Relaxed structures: SnGe

The crystal structure of SnGe was changed from C2/m to wurtzite, zinc blende or NiAs type. The composition was held, and the atoms and the lattice relaxed within each structure's symmetry.

SnGe (P63/mmc), relaxed in PBEsol:
{"group": "P6_3/mmc", "cell": {"a": 3.998, "c": 6.863}, "sites": [["Ge", "2c", "1/3", "2/3", 0.25], ["Sn", "2a", 0, 0, 0]]}
